Tetragonal YHfNb2Ge2 from first principles

This crystal was modelled from YScNb2Ge2 (P4mm) by replacing Sc by Hf.

Structure relaxed by r2SCAN in our DFT code. Relaxed separately: the hybrid HSE06 (our DFT code).

Computing times, on virtual CPUs of a shared AMD EPYC server
Method | k-points | One run
r2SCAN (our DFT code) | 9×9×5 | 57 s on 1 CPU
SCAN (VASP) | 9×9×5 | not given
HSE06 (our DFT code) | 7×7×4 | 64 s on 4 CPUs
HSEsol (our DFT code) | 7×7×4 | 62 s on 4 CPUs
PBEsol+DMFT (w2dynamics) | 10×10×6 | not given
One run is the wall time to compute the 6-atom cell from scratch, at fixed geometry with those k-points, plus any analysis of its bands, orbitals and charges, which differs between methods. DMFT's k-points and times are for primitive cells, which can have fewer atoms, and one run covers its bands and all the iterations of its loop.

The plasma energy is the unscreened one, from the bands' slopes on the Fermi surface, which was sampled on a fine grid of its own, and not on the k-mesh. It is not the plasmon's energy, which is shifted by transitions between bands. Among metals that have been measured, Drude fits to optical data mostly come within 10% of such values for simple and noble metals. They are up to about 40% lower for transition metals and their compounds, and lower still for strongly correlated ones. The mean over directions is a root mean square. Spin-orbit coupling can matter with Hf: in tests on metals with 5d elements, it lowered the plasma energy by 5% typically and 17% at most. The resistivity is only the part that phonons cause in a perfect, ordered crystal, by the Boltzmann equation with harmonic phonons and no thermal expansion. In tests, half of 74 compounds measured 1.1 to 2 times r2SCAN's value, or 1.2 to 2.1 times PBEsol's, in part from their defects. A quarter measured more, carbides often several times as much, and a few about a third less than was computed. Spin-orbit coupling is left out, and can matter with Hf: in tests with Ta, W, Re, Ir and Pt, leaving it out put the resistivity 4 to 36% low. The mean over directions is the inverse of the mean conductivity, and is near a polycrystal's value. HSE06 tends to make a metal's bands too wide and its moments too large, so a GGA is often nearer to measurement.

The crystal is tetragonal (P4mm). Its primitive cell in JSON:
{"lattice_angstrom": [[3.9247, 0.0, 0.0], [0.0, 3.9247, 0.0], [0.0, 0.0, 7.6638]], "species": ["Hf", "Ge", "Ge", "Y", "Nb", "Nb"], "fractional": [[0.5, 0.5, 0.295], [0.0, 0.0, 0.3814], [0.5, 0.5, 0.8929], [0.0, 0.0, 0.006], [0.5, 0.0, 0.6369], [0.0, 0.5, 0.6369]]}

At 0 K, r2SCAN finds no imaginary vibration in a supercell of 108 atoms, though PBEsol in our DFT code finds almost no stiffness against one strain.

Formation energy (eV/atom): r2SCAN gives −0.669, HSE06 gives −0.706
Volume per atom (Å³): r2SCAN gives 19.67, HSE06 gives 19.57
Resistivity from phonons at 300 K (mean over directions), in μΩ cm: r2SCAN gives 39.8
Drude plasma energy (mean over directions), in eV: r2SCAN gives 3.58

It has no band gap in r2SCAN, and the states at the Fermi level are mainly Nb d and Hf d. It has none in HSE06 or HSEsol either. Dynamical mean-field theory (PBEsol+DMFT in w2dynamics; U = 3 eV and J = 0.48 eV on Nb d) describes the paramagnet at 600 K. Such results depend on U and J. The paramagnet is a Fermi liquid. It has a mass enhancement of 1.1 and no large unscreened d moment.